Relaxed structures from a DFT study of interstitial Mo in BeO (P63mc)

They can include metastable forms and reference structures, such as a clean host or a free molecule. Learned potentials proposed many of the starting structures, and made any amorphous part.

A periodic cell (Be52MoO52, charge +1, net moment 1 μB), relaxed in DD-RSH-CAM:
105
Lattice="6.7271 6.991 0 -2.6908 9.3213 0 4.0363 2.3303 8.741" pbc="T T T"
Be 1.349 3.899 0.014
Be -0.003 6.201 0.012
Be 2.674 6.226 0.009
Be 1.355 8.552 0.018
Be 4.002 8.574 0.011
Be 0.023 10.89 0.015
Be 2.684 10.88 0.016
Be 5.364 10.89 0.014
Be 1.335 13.199 0.013
Be 4.026 13.174 0.013
Mo 6.708 6.995 0.638
O -0.008 6.224 1.646
O 2.688 6.217 1.648
O 1.335 3.886 1.656
O 4.025 3.892 1.662
O 1.335 8.547 1.658
O 4.036 8.55 1.662
O -0.014 10.874 1.676
O 2.682 10.88 1.665
O 5.378 10.88 1.651
O 4.025 13.216 1.667
O 5.36 6.215 2.003
O -1.345 8.547 2.003
O 6.721 8.557 2.004
Be 2.677 3.115 2.187
Be 1.337 5.447 2.179
Be 4.02 5.446 2.234
Be -0.007 7.763 2.234
Be 2.685 7.767 2.182
Be 1.337 10.094 2.188
Be 4.038 10.105 2.186
Be 6.718 10.108 2.232
Be 2.679 12.437 2.186
Be 5.382 12.434 2.184
Be 5.315 7.807 2.381
Be -1.303 10.131 2.388
Be 4.025 14.7 2.378
O 1.335 5.449 3.826
O 2.69 7.769 3.828
O 4.032 10.103 3.844
O 5.378 12.435 3.833
O 2.683 3.107 3.865
O 3.994 5.428 3.899
O 0.021 7.743 3.884
O 1.339 10.1 3.863
O 6.715 10.144 3.879
O 2.681 12.431 3.858
O 5.34 7.794 3.972
O 8.095 7.789 3.993
O 4.028 14.727 3.967
Be 1.315 3.918 4.35
Be 4.023 3.9 4.343
Be 2.699 10.87 4.321
Be 2.663 6.223 4.363
Be 5.367 6.218 4.395
Be 1.344 8.51 4.351
Be 4.006 8.547 4.402
Be 6.703 8.583 4.394
Be 0.003 10.884 4.386
Be 5.383 10.897 4.364
Be 4.057 13.196 4.389
Be 6.726 13.201 4.379
Be 5.393 15.511 4.396
O 4.034 3.917 6.043
O 2.662 6.238 6.014
O 5.387 6.231 6.043
O 1.337 8.507 5.983
O 4.012 8.536 6.036
O 6.694 8.571 6.042
O 2.712 10.86 6.023
O 5.388 10.886 6.014
O 8.036 10.914 5.982
O 4.068 13.203 6.006
O 6.718 13.202 6.037
O 5.375 15.511 6.042
O 9.401 8.545 6.082
Be 2.619 3.172 6.396
Be 1.357 10.018 6.393
Be 2.749 12.456 6.396
Be 4.024 5.559 6.48
Be 7.955 7.71 6.478
Be 4.123 10.052 6.484
Be 2.671 7.768 6.566
Be 5.368 7.776 6.572
Be 6.718 10.117 6.559
Be 5.393 12.429 6.568
Be 8.052 12.451 6.56
Be 6.715 14.741 6.562
Be 4.034 14.751 6.563
Be 9.317 8.497 7.994
O 9.321 10.169 8
O 2.766 12.471 8.006
O 8.079 16.986 8
Be 4.026 4.006 8.061
O 4.026 5.515 8.139
O 8.008 7.738 8.136
O 4.096 10.068 8.141
Be 2.786 10.814 8.09
O 6.719 5.431 8.221
O 2.677 7.772 8.216
O 5.375 7.772 8.22
O 6.726 10.112 8.214
O 5.381 12.43 8.223
O 8.062 12.443 8.215
O 6.717 14.757 8.22

A periodic cell (Be52MoO52, charge -1, net moment 1 μB), relaxed in DD-RSH-CAM:
105
Lattice="6.7271 6.991 0 -2.6908 9.3213 0 4.0363 2.3303 8.741" pbc="T T T"
Be 1.33 3.903 0.011
Be 2.695 6.209 0
Be 5.427 6.187 0.027
Be 1.479 13.094 0.255
O 1.36 3.878 1.634
O -0.003 6.212 1.631
O -1.33 8.53 1.597
O 1.341 8.548 1.621
O 4.033 8.546 1.611
O 6.746 8.545 1.641
O 0.046 10.902 1.577
O 2.73 10.87 1.622
O 5.382 10.881 1.608
O 4.041 13.212 1.646
O 2.68 6.221 1.667
O 5.42 6.229 1.675
O 1.383 13.139 1.781
Be -1.276 10.086 2.149
Be 1.392 10.09 2.141
Be 2.689 3.094 2.195
Be 1.343 5.437 2.176
Be 4.049 5.448 2.186
Be 0.005 7.761 2.166
Be 2.683 7.764 2.168
Be 5.375 7.775 2.16
Be 4.057 10.092 2.166
Be 6.722 10.104 2.15
Be 2.739 12.399 2.237
Be 5.389 12.438 2.159
Be 4.056 14.778 2.177
O 5.721 16.982 3.67
O 2.703 3.12 3.792
O 1.338 5.407 3.822
O 4.033 5.443 3.82
O 0.023 7.72 3.804
O 2.646 7.74 3.792
O 5.245 7.778 3.757
O 1.491 10.076 3.753
O 4.059 10.126 3.803
O 6.66 10.178 3.752
O 5.37 12.473 3.801
O 4.042 14.791 3.814
O 2.716 12.437 3.85
Be 0.195 10.872 4.232
Be 1.316 3.832 4.33
Be 2.676 6.201 4.344
Be 5.369 6.274 4.346
Be 1.342 8.529 4.335
Be 4.04 13.239 4.342
Be 6.737 13.198 4.346
Be 5.412 15.563 4.298
Be 4.037 3.904 4.358
Be 3.929 8.556 4.39
Be 6.321 8.727 4.399
Be 2.747 10.878 4.374
Be 5.35 10.95 4.356
O 0.396 10.987 5.83
Mo 7.816 8.272 5.869
O 3.742 8.616 5.945
O 5.981 8.982 5.887
O 4.041 3.931 6.011
O 2.647 6.186 5.998
O 5.297 6.19 5.979
O 1.281 8.533 5.995
O 8.026 10.782 5.981
O 2.757 10.921 6.013
O 5.299 11.086 6.003
O 4.002 13.247 5.992
O 6.745 13.188 6.009
O 5.423 15.373 6.013
Be 3.957 14.75 6.389
Be 2.765 3.064 6.535
Be 4.002 5.453 6.532
Be 2.627 7.77 6.52
Be 1.439 10.091 6.51
Be 4.023 10.081 6.502
Be 2.689 12.443 6.525
Be 8.065 12.39 6.521
Be 5.351 12.523 6.543
Be 6.761 14.718 6.54
Be 6.524 10.256 6.59
Be 5.697 7.662 6.652
Be 7.592 6.948 7.339
O 4.044 5.436 8.2
O 6.794 5.536 8.169
O 2.673 7.755 8.194
O 4.048 10.098 8.182
O 6.7 10.126 8.217
O 9.437 10.067 8.195
O 8.084 12.397 8.171
O 2.712 12.455 8.185
O 5.388 12.462 8.194
O 6.758 14.728 8.236
O 8.101 17.08 8.185
O 5.344 7.764 8.264
O 8.15 7.624 8.589
Be 4.048 3.881 8.734
Be 4.019 8.546 8.709
Be 2.712 10.872 8.705
Be 5.362 10.883 8.736
Be 8.077 10.854 8.714
Be 4.061 13.221 8.707
Be 6.762 13.179 8.728
Be 9.419 13.203 8.713
Be 8.097 15.534 8.734

A periodic cell (Be52MoO52, charge -2), relaxed in DD-RSH-CAM:
105
Lattice="6.7271 6.991 0 -2.6908 9.3213 0 4.0363 2.3303 8.741" pbc="T T T"
Be 1.354 3.921 0.004
Be 1.317 8.555 0.011
Be 5.43 6.175 0.051
Be 1.409 13.055 0.244
O 1.361 3.88 1.635
O 0.003 6.208 1.629
O -1.329 8.524 1.605
O 1.333 8.541 1.638
O 4.03 8.547 1.613
O 6.743 8.544 1.646
O 0.042 10.886 1.594
O 2.729 10.861 1.628
O 5.378 10.883 1.606
O 5.434 6.222 1.687
O 4.038 13.207 1.652
O 2.699 6.206 1.793
O 1.375 13.106 1.792
Be 5.359 7.76 2.15
Be 1.391 10.078 2.148
Be 6.724 10.114 2.139
Be 2.686 3.089 2.201
Be 4.024 5.444 2.184
Be 1.381 5.451 2.172
Be 2.682 7.72 2.175
Be 0.008 7.752 2.17
Be -1.278 10.085 2.15
Be 4.055 10.085 2.17
Be 2.73 12.396 2.242
Be 5.395 12.438 2.16
Be 4.057 14.773 2.187
O 5.211 7.747 3.734
O 6.649 10.181 3.733
O 5.72 16.998 3.67
O 2.705 3.123 3.796
O 1.324 5.403 3.843
O 0.014 7.724 3.815
O 2.633 7.749 3.817
O 1.495 10.074 3.759
O 4.058 10.126 3.805
O 5.368 12.476 3.807
O 4.052 14.792 3.822
O 4.051 5.427 3.857
O 2.721 12.436 3.862
Be 0.212 10.878 4.236
Be 1.312 3.834 4.328
Be 2.676 6.198 4.334
Be 6.253 8.721 4.341
Be 5.413 15.578 4.308
Be 4.037 3.902 4.381
Be 5.376 6.257 4.36
Be 1.338 8.527 4.351
Be 3.909 8.555 4.411
Be 2.752 10.881 4.385
Be 5.35 10.95 4.372
Be 4.042 13.246 4.366
Be 6.734 13.195 4.354
Mo 7.789 8.391 5.8
O 5.854 8.963 5.783
O 0.414 10.987 5.821
O 3.662 8.643 5.947
O 4.038 3.935 6.034
O 2.647 6.187 6.005
O 5.341 6.197 6.004
O 1.247 8.53 6.008
O 8.027 10.784 5.959
O 2.763 10.936 6.021
O 5.306 11.091 6.007
O 6.738 13.194 6.018
O 4.008 13.257 6.015
O 5.404 15.41 6.034
Be 4.013 5.461 6.543
Be 2.599 7.766 6.532
Be 1.44 10.092 6.51
Be 4.029 10.083 6.5
Be 8.061 12.379 6.518
Be 2.685 12.45 6.537
Be 6.741 14.714 6.549
Be 3.989 14.758 6.503
Be 2.734 3.034 6.556
Be 5.754 7.66 6.611
Be 6.538 10.161 6.588
Be 5.351 12.514 6.56
Be 7.865 7.155 7.253
O 4.041 5.44 8.207
O 6.757 5.466 8.212
O 2.668 7.755 8.201
O 5.359 7.766 8.208
Be 6.884 8.578 8.174
O 4.045 10.097 8.185
O 9.434 10.069 8.218
O 6.673 10.197 8.227
O 2.7 12.44 8.198
O 8.084 12.402 8.171
O 5.376 12.462 8.209
O 6.746 14.712 8.237
O 8.105 17.073 8.188
Be 4.043 3.883 8.739
O 8.193 7.569 8.655
Be 4.053 8.54 8.697
Be 2.711 10.862 8.71
Be 8.063 10.861 8.722
Be 4.042 13.215 8.723
Be 6.754 13.172 8.731
Be 9.418 13.205 8.711
Be 8.085 15.527 8.74

A periodic cell (Be52MoO52, charge -3, net moment 1 μB), relaxed in DD-RSH-CAM:
105
Lattice="6.7271 6.991 0 -2.6908 9.3213 0 4.0363 2.3303 8.741" pbc="T T T"
Be -0.02 1.558 0.032
Be 0.017 6.21 0.038
Be 5.42 6.191 0.026
Be 4.062 8.534 0.028
Be -1.289 8.584 0.037
Be 2.689 10.817 0.009
Be 5.392 10.868 0.038
Be 1.291 3.942 0.08
Be 2.789 6.08 0.052
Be 1.395 13.132 0.06
Be 4.12 13.238 0.09
Be -0.134 11.113 0.226
Be 1.702 8.292 0.252
Be 1.296 10.059 1.314
O 1.309 3.898 1.721
O 4.046 3.868 1.721
O 2.754 6.148 1.702
O 0.016 6.191 1.702
O 5.408 6.204 1.687
O 4.054 8.512 1.706
O 6.702 8.543 1.692
O -1.309 8.567 1.687
O 2.749 10.863 1.689
O 5.385 10.861 1.702
O 4.097 13.222 1.742
O 1.423 8.361 1.793
O -0.12 10.97 1.813
Be 1.388 5.416 2.198
Be 4.085 5.398 2.236
Be 0.033 7.769 2.228
Be 5.392 7.756 2.229
Be 4.005 10.072 2.224
Be 6.72 10.091 2.232
Be 2.683 12.367 2.181
Be 5.404 12.408 2.229
Be 4.077 14.774 2.213
Be 2.683 3.125 2.286
Be 2.743 7.709 2.307
Be -1.35 10.122 2.257
O 1.444 5.391 3.787
O 0.005 7.772 3.833
O 2.645 12.376 3.796
O 4.052 14.777 3.827
O 2.695 3.115 3.911
O 4.088 5.416 3.884
O 2.726 7.717 3.922
O 5.396 7.753 3.884
O 8.057 7.792 3.865
O 4.021 10.052 3.856
O 6.74 10.082 3.861
O 5.406 12.406 3.879
O 1.326 10.059 4.053
Be 6.877 13.209 4.243
Be 3.946 13.191 4.265
Be 1.355 3.864 4.416
Be 4.044 3.859 4.407
Be 2.741 6.18 4.431
Be 5.424 6.198 4.446
Be 4.043 8.514 4.428
Be 6.737 8.539 4.433
Be 1.336 8.556 4.448
Be 0.036 10.846 4.413
Be 2.638 10.816 4.382
Be 5.367 10.805 4.4
Be 5.402 15.575 4.385
O 7.037 13.166 5.744
O 3.828 13.171 5.787
O 5.414 15.722 5.937
O 4.005 3.878 6.046
O 5.35 10.653 5.952
Be 5.512 12.919 5.998
O 2.761 6.173 6.061
O 5.404 6.212 6.071
O 1.363 8.513 6.117
O 4.024 8.472 6.058
O 6.731 8.536 6.069
O 9.429 8.574 6.096
O 2.68 10.837 6.056
O 8.077 10.834 6.056
Be 2.654 12.404 6.528
Be 2.69 3.099 6.6
Be 4.086 5.431 6.599
Be 2.686 7.727 6.608
Be 5.402 7.739 6.599
Be 8.093 7.801 6.577
Be 4.018 10.026 6.558
Be 1.355 10.071 6.589
Be 6.694 10.1 6.622
Be 8.107 12.384 6.561
Be 4.209 14.691 6.687
Be 6.661 14.735 6.706
O 5.447 13.885 7.094
Mo 4.916 12.03 7.798
O 8.146 7.693 8.247
O 4.012 10.018 8.22
O 8.172 12.412 8.217
O 2.605 12.46 8.21
O 4.038 5.446 8.261
O 2.739 7.75 8.27
O 5.386 7.786 8.264
O 6.914 9.874 8.283
O 9.438 10.089 8.252
O 8.122 17.109 8.268
O 6.614 5.603 8.376
O 6.894 14.839 8.403

A periodic cell (Be52MoO52, charge -4), relaxed in DD-RSH-CAM:
105
Lattice="6.7271 6.991 0 -2.6908 9.3213 0 4.0363 2.3303 8.741" pbc="T T T"
Be -0.018 1.547 0.041
Be 2.78 6.109 0.034
Be 0.007 6.218 0.023
Be 5.401 6.177 0.029
Be -1.328 8.547 0.034
Be 1.382 13.139 0.035
Be 1.317 3.947 0.066
Be 4.105 8.521 0.07
Be 5.432 10.869 0.068
Be 4.084 13.207 0.063
Be 1.721 8.369 0.244
Be -0.136 11.125 0.204
Be 1.268 10.076 1.294
O 1.321 3.895 1.71
O 4.045 3.856 1.711
O 2.755 6.141 1.707
O 0.012 6.19 1.694
O 5.406 6.187 1.695
O 4.068 8.508 1.725
O 6.703 8.538 1.694
O -1.318 8.552 1.681
O 2.74 10.852 1.65
O 5.399 10.864 1.721
O 4.083 13.203 1.723
O 1.434 8.364 1.78
O -0.114 10.965 1.782
Be 1.387 5.414 2.197
Be 4.08 5.386 2.24
Be 5.396 7.741 2.245
Be 0.041 7.767 2.211
Be -1.351 10.115 2.246
Be 3.998 10.071 2.216
Be 6.731 10.087 2.246
Be 2.685 12.354 2.182
Be 4.073 14.75 2.228
Be 2.683 3.122 2.284
Be 2.742 7.696 2.303
Be 5.4 12.412 2.252
O 1.431 5.38 3.779
O 0.014 7.776 3.805
O 8.06 7.79 3.835
O 3.992 10.044 3.828
O 2.647 12.359 3.79
O 4.064 14.762 3.841
O 2.687 3.11 3.9
O 4.084 5.399 3.884
O 2.72 7.708 3.917
O 5.384 7.738 3.872
O 6.739 10.075 3.858
O 5.413 12.413 3.902
O 1.31 10.061 4.035
Be 6.863 13.23 4.256
Be 4.04 3.846 4.423
Be 1.338 3.857 4.429
Be 2.74 6.174 4.435
Be 4.042 8.506 4.425
Be 0.02 10.843 4.418
Be 2.621 10.815 4.38
Be 5.349 10.793 4.394
Be 3.959 13.173 4.383
Be 5.422 15.578 4.379
Be 5.431 6.184 4.453
Be 6.732 8.525 4.469
Be 1.337 8.563 4.452
O 7.292 13.321 5.729
O 3.576 13.227 5.844
O 5.269 10.554 5.89
O 5.534 15.759 5.9
O 4.007 8.45 6.046
O 6.723 8.418 6.024
O 2.641 10.841 6.049
O 3.903 3.869 6.064
O 2.848 6.181 6.075
O 5.407 6.207 6.07
O 1.399 8.557 6.114
O 9.412 8.593 6.093
O 8.071 10.89 6.059
Be 6.158 12.73 6.384
Be 8.059 7.811 6.546
Be 3.98 9.992 6.531
Be 2.535 12.391 6.531
Be 4.119 5.416 6.601
Be 2.697 7.731 6.604
Be 5.43 7.748 6.571
Be 1.333 10.081 6.579
Be 9.35 10.086 6.608
Be 8.249 12.405 6.584
Be 4.103 14.539 6.614
Be 6.622 14.804 6.637
Be 6.528 10.697 6.865
O 5.415 13.844 6.887
Mo 4.852 12.051 7.74
O 3.946 10.015 8.184
O 2.589 12.424 8.22
O 4.073 5.437 8.273
O 6.633 5.589 8.342
O 2.729 7.737 8.275
O 8.13 7.699 8.253
O 5.385 7.796 8.266
O 6.929 9.919 8.341
O 9.438 10.075 8.274
O 8.247 12.398 8.262
O 6.846 14.81 8.338
O 8.086 17.09 8.268
Be 6.732 13.098 8.694

A periodic cell (Be52MoO52, charge -2, net moment 2 μB), relaxed in DD-RSH-CAM:
105
Lattice="6.7271 6.991 0 -2.6908 9.3213 0 4.0363 2.3303 8.741" pbc="T T T"
Be 1.354 3.915 0.013
Be 5.435 6.182 0.047
Be 2.723 10.84 0.002
Be 4.053 13.201 0.006
Be 1.422 13.064 0.242
O 1.364 3.885 1.636
O 0.006 6.212 1.629
O -1.327 8.522 1.607
O 1.342 8.544 1.629
O 4.033 8.557 1.613
O 0.042 10.888 1.603
O 2.724 10.866 1.639
O 5.38 10.893 1.613
O 5.431 6.223 1.68
O 6.743 8.552 1.656
O 4.04 13.211 1.657
O 2.709 6.211 1.786
O 1.375 13.126 1.785
Be 5.356 7.762 2.143
Be 6.729 10.134 2.14
Be 2.687 3.097 2.203
Be 1.389 5.46 2.174
Be 4.026 5.453 2.193
Be 2.688 7.728 2.169
Be 0.02 7.753 2.161
Be -1.28 10.082 2.151
Be 1.39 10.079 2.156
Be 4.054 10.093 2.171
Be 2.728 12.403 2.242
Be 5.397 12.446 2.167
Be 4.055 14.773 2.185
O 5.215 7.757 3.724
O 6.647 10.233 3.736
O 5.722 16.969 3.672
O 2.703 3.127 3.801
O 1.337 5.424 3.834
O 0.027 7.716 3.809
O 2.633 7.761 3.816
O 1.48 10.086 3.776
O 4.057 10.135 3.807
O 5.365 12.492 3.813
O 4.048 14.787 3.822
O 4.048 5.435 3.858
O 2.714 12.439 3.86
Be 2.679 6.215 4.345
Be 6.188 8.827 4.295
Be 0.193 10.898 4.254
Be 5.433 15.515 4.297
Be 1.329 3.869 4.363
Be 4.036 3.909 4.386
Be 5.373 6.258 4.357
Be 1.336 8.534 4.358
Be 3.898 8.563 4.411
Be 2.742 10.885 4.386
Be 5.343 10.982 4.383
Be 4.034 13.241 4.373
Be 6.746 13.193 4.363
Mo 7.69 8.213 5.659
O 5.832 8.907 5.756
O 3.656 8.662 5.945
O 0.319 10.994 5.851
O 4.037 3.934 6.032
O 2.672 6.232 6.015
O 5.348 6.18 6.003
O 1.237 8.539 6.014
O 2.723 10.934 6.019
O 8.098 10.95 5.983
O 5.322 11.053 5.999
O 3.994 13.214 6.018
O 6.756 13.176 6.021
O 5.41 15.263 6.078
Be 2.676 3.08 6.537
Be 4.012 5.462 6.542
Be 2.601 7.788 6.54
Be 1.399 10.107 6.517
Be 4.03 10.097 6.499
Be 6.709 10.099 6.545
Be 2.669 12.441 6.541
Be 8.088 12.428 6.533
Be 3.982 14.701 6.517
Be 5.691 7.643 6.641
Be 5.368 12.48 6.556
Be 6.757 14.671 6.57
Be 7.837 7.069 7.223
O 4.042 5.441 8.211
O 6.757 5.46 8.223
O 2.672 7.766 8.208
O 5.35 7.763 8.215
Be 6.893 8.552 8.154
O 4.052 10.102 8.184
O 9.428 10.07 8.216
O 6.707 10.172 8.205
O 2.697 12.439 8.205
O 8.094 12.42 8.193
O 5.386 12.453 8.209
O 8.104 17.079 8.192
O 6.758 14.707 8.256
O 8.208 7.574 8.593
Be 4.041 3.884 8.74
Be 4.049 8.549 8.703
Be 2.715 10.863 8.709
Be 5.378 10.873 8.728
Be 8.069 10.866 8.721
Be 4.049 13.205 8.729
Be 9.42 13.215 8.721

A periodic cell (Be52MoO52, charge -1, net moment 3 μB), relaxed in DD-RSH-CAM:
105
Lattice="6.7271 6.991 0 -2.6908 9.3213 0 4.0363 2.3303 8.741" pbc="T T T"
Be 1.335 3.898 0.015
Be 5.429 6.192 0.027
Be 1.469 13.09 0.251
O 1.363 3.878 1.637
O 0.002 6.209 1.625
O -1.327 8.525 1.601
O 1.348 8.547 1.614
O 4.036 8.55 1.612
O 0.04 10.893 1.597
O 2.725 10.871 1.631
O 5.383 10.89 1.609
O 4.04 13.212 1.647
O 2.691 6.221 1.662
O 5.421 6.232 1.675
O 6.747 8.549 1.654
O 1.378 13.142 1.78
Be 0.017 7.753 2.149
Be 1.391 10.088 2.144
Be 6.723 10.121 2.147
Be 2.687 3.094 2.201
Be 1.352 5.439 2.172
Be 4.052 5.449 2.186
Be 2.689 7.766 2.163
Be 5.375 7.778 2.161
Be -1.282 10.074 2.161
Be 4.057 10.098 2.165
Be 2.735 12.402 2.237
Be 5.39 12.445 2.16
Be 4.054 14.773 2.174
O 5.715 16.934 3.695
O 2.699 3.118 3.799
O 1.353 5.419 3.812
O 4.036 5.448 3.822
O 0.045 7.697 3.79
O 2.648 7.747 3.788
O 5.252 7.785 3.76
O 1.485 10.078 3.766
O 4.059 10.134 3.804
O 6.652 10.235 3.75
O 5.367 12.491 3.804
O 4.041 14.783 3.812
O 2.71 12.438 3.851
Be 0.205 10.885 4.244
Be 5.366 6.267 4.348
Be 1.345 8.528 4.343
Be 5.453 15.462 4.281
Be 1.328 3.862 4.361
Be 4.037 3.909 4.364
Be 2.681 6.212 4.351
Be 3.915 8.562 4.394
Be 6.236 8.844 4.366
Be 2.744 10.883 4.38
Be 5.339 10.988 4.365
Be 4.029 13.236 4.353
Be 6.753 13.184 4.353
Mo 7.738 8.164 5.721
O 3.711 8.643 5.937
O 5.94 8.954 5.864
O 0.328 11.01 5.858
O 4.04 3.944 6.012
O 2.667 6.223 6.003
O 5.325 6.189 5.983
O 1.257 8.542 5.997
O 2.731 10.922 6.015
O 8.072 10.914 5.999
O 5.315 11.073 6
O 3.984 13.207 5.999
O 6.763 13.174 6.01
O 5.411 15.238 6.016
Be 3.96 14.698 6.431
Be 2.728 3.113 6.52
Be 4.01 5.467 6.533
Be 2.619 7.788 6.524
Be 1.404 10.107 6.514
Be 4.023 10.091 6.498
Be 2.67 12.435 6.532
Be 8.085 12.422 6.531
Be 5.363 12.508 6.545
Be 6.762 14.682 6.546
Be 6.601 10.209 6.551
Be 5.709 7.654 6.677
Be 7.657 6.944 7.297
O 4.045 5.44 8.203
O 6.787 5.516 8.185
O 2.676 7.765 8.196
O 4.05 10.1 8.179
O 6.718 10.111 8.204
O 9.431 10.072 8.196
O 8.09 12.414 8.187
O 2.705 12.45 8.195
O 5.392 12.457 8.199
O 6.759 14.725 8.242
O 8.097 17.083 8.187
O 5.356 7.76 8.263
O 8.162 7.618 8.569
Be 4.044 3.883 8.736
Be 4.026 8.548 8.703
Be 6.746 8.534 8.736
Be 2.712 10.869 8.705
Be 5.376 10.876 8.717
Be 8.08 10.862 8.709
Be 4.058 13.208 8.718
Be 6.764 13.179 8.735
Be 9.42 13.212 8.716
Be 8.095 15.535 8.735

A periodic cell (Be52MoO52, charge +6), relaxed in HSE06:
105
Lattice="6.7271 6.991 0 -2.6908 9.3213 0 4.0363 2.3303 8.741" pbc="T T T"
Be -0.001 6.215 0.023
Be 2.727 6.204 0.025
Be 5.377 6.211 0.029
Be 4.01 8.52 0.03
Be 5.386 10.875 0.029
Be -1.376 8.348 0.101
Be 1.392 8.327 0.101
Be 2.893 10.911 0.113
Be 1.504 13.311 0.1
Be 1.299 2.351 1.343
O -0.09 10.909 1.607
O 1.343 3.824 1.672
O 4.099 3.897 1.717
O 0.014 6.182 1.69
O 2.703 6.194 1.672
O 5.407 6.227 1.695
O -1.351 8.472 1.719
O 1.348 8.511 1.691
O 4.041 8.534 1.675
O 6.764 8.583 1.673
O 2.688 10.873 1.717
O 5.355 10.891 1.698
O 4.042 13.192 2.069
Be 1.379 5.491 2.24
Be 4.048 5.482 2.224
Be 0.036 7.72 2.239
Be 2.713 7.741 2.241
Be 5.319 7.749 2.242
Be 1.411 10.016 2.247
Be 4.023 10.057 2.227
Be 5.437 12.409 2.183
Be 4.009 14.792 2.224
Be 2.838 3.224 2.334
Be -1.35 9.903 2.332
Be 2.667 12.38 2.255
Be 6.551 10.18 2.369
O 1.373 5.413 3.845
O 4.031 5.45 3.846
O 5.392 7.777 3.848
O 1.331 10.073 3.841
O 4.034 10.058 3.844
Be 4.056 13.19 3.751
O 2.693 3.106 3.871
O 0.037 7.755 3.854
O 2.699 7.753 3.875
O 8.095 7.753 3.868
O 6.724 10.076 3.894
O 2.675 12.406 4.043
O 4.047 14.77 4.05
O 5.413 12.396 4.054
Be 1.338 3.883 4.434
Be 3.946 3.959 4.396
Be 2.692 6.218 4.409
Be 5.288 6.277 4.37
Be 1.375 8.523 4.412
Be 4.033 8.516 4.408
Be 6.735 8.517 4.433
Be 2.691 10.733 4.368
Be 5.358 10.734 4.409
Be 0.016 10.869 4.422
Be 6.851 13.239 4.369
Be 5.509 15.563 4.396
Be 2.62 12.366 5.782
Be 5.479 12.363 5.773
Be 4.042 14.839 5.784
O 4.021 3.893 6.027
O 5.363 6.222 6.021
O 4.047 8.534 6.047
O 9.43 8.535 6.044
O 2.696 10.828 6.01
O 5.376 10.829 6.031
O 6.769 13.204 6.016
O 5.423 15.526 6.024
O 2.704 6.198 6.056
O 1.357 8.531 6.081
O 6.747 8.523 6.051
O 8.068 10.868 6.052
O 4.051 13.185 6.247
Be 4.036 5.438 6.536
Be 2.726 7.743 6.543
Be 6.739 14.733 6.536
Be 2.665 3.083 6.559
Be 5.397 7.79 6.558
Be 8.084 7.765 6.584
Be 1.34 10.102 6.554
Be 4.037 10.066 6.567
Be 6.744 10.074 6.585
Be 8.097 12.405 6.585
Mo 4.092 13.153 8.126
O 2.71 7.75 8.248
O 5.379 7.816 8.221
O 8.101 7.758 8.244
O 4.03 10.114 8.249
O 6.741 10.061 8.234
O 9.374 10.067 8.218
O 8.064 17.052 8.249
O 4.093 5.409 8.259
O 6.747 5.564 8.347
O 2.563 12.334 8.348
O 8.124 12.415 8.251
O 6.73 14.723 8.252
O 5.572 12.318 8.375
Be 8.091 15.505 8.44
Be 3.825 3.892 8.71
Be 5.283 6.384 8.709

A periodic cell (Be52MoO52), relaxed in HSE06:
105
Lattice="6.7271 6.991 0 -2.6908 9.3213 0 4.0363 2.3303 8.741" pbc="T T T"
Be 1.379 3.98 0.005
Be -0.026 6.213 0.004
Be 1.432 8.533 0.014
Be 0.129 10.933 0.041
Be 2.722 10.851 0.012
Be 5.37 10.901 0.009
Be 1.324 13.176 0.001
Be 0.378 1.909 0.123
Be -0.858 8.693 0.13
Mo 6.639 6.935 0.633
O -0.015 6.236 1.649
O 2.644 6.225 1.645
O 4.02 3.856 1.652
O 1.388 3.973 1.655
O 1.446 8.545 1.661
O 4.074 8.536 1.658
O -0.997 8.682 1.677
O 7.028 8.789 1.673
O 0.126 10.927 1.675
O 2.741 10.868 1.662
O 5.396 10.905 1.653
O 4.008 13.211 1.659
O 5.155 6.092 1.883
Be 2.703 3.123 2.201
Be 3.893 5.362 2.236
Be 1.325 5.482 2.192
Be 0.106 7.76 2.229
Be 2.734 7.76 2.19
Be 1.414 10.097 2.203
Be 4.077 10.091 2.192
Be 6.766 10.213 2.222
Be 2.68 12.414 2.193
Be 5.363 12.463 2.189
Be 5.254 7.612 2.276
Be -1.215 10.169 2.264
Be 3.814 14.704 2.273
O 1.33 5.453 3.838
O 2.707 7.755 3.837
O 4.039 10.095 3.846
O 6.719 10.129 3.846
O 5.37 12.436 3.84
O 2.677 3.102 3.853
O 3.969 5.398 3.907
O 0.02 7.751 3.851
O 5.373 7.771 3.866
O 8.077 7.769 3.867
O 1.356 10.086 3.85
O 2.677 12.421 3.852
O 4.027 14.745 3.864
Be 6.714 8.563 4.342
Be 5.385 15.515 4.343
Be 1.33 3.904 4.364
Be 4.02 3.867 4.404
Be 2.667 6.212 4.401
Be 5.35 6.198 4.373
Be 1.358 8.522 4.367
Be 4.028 8.546 4.384
Be -0.001 10.866 4.369
Be 2.693 10.869 4.378
Be 5.374 10.886 4.372
Be 4.03 13.193 4.383
Be 6.719 13.2 4.382
O 2.673 6.213 6.041
O 5.373 6.212 6.019
O 1.335 8.498 5.986
O 4.01 8.543 6.022
O 9.369 8.515 5.994
O 6.683 8.555 5.985
O 2.681 10.867 6.039
O 5.367 10.879 6.013
O 8.039 10.896 5.981
O 4.032 13.19 6.023
O 6.715 13.19 6.026
O 5.362 15.494 5.989
O 4.031 3.872 6.057
Be 7.964 7.707 6.444
Be 2.64 3.123 6.491
Be 4.025 5.449 6.542
Be 5.351 7.774 6.54
Be 1.331 10.039 6.49
Be 4.037 10.091 6.539
Be 6.714 10.104 6.539
Be 4.02 14.741 6.546
Be 2.669 7.764 6.565
Be 2.692 12.42 6.559
Be 5.383 12.419 6.56
Be 8.062 12.424 6.565
Be 6.713 14.734 6.552
O 9.161 9.981 8.031
O 7.821 16.902 8.033
O 7.887 7.668 8.113
Be 9.195 8.42 8.11
O 6.714 5.441 8.206
O 4.056 5.551 8.181
O 2.66 7.787 8.214
O 5.346 7.8 8.188
O 4.127 10.071 8.176
O 6.713 10.089 8.19
O 5.424 12.409 8.218
O 8.092 12.413 8.215
O 2.842 12.507 8.215
O 6.683 14.698 8.207
Be 6.677 8.553 8.734
Be 8.067 10.845 8.733
Be 8.009 15.516 8.734
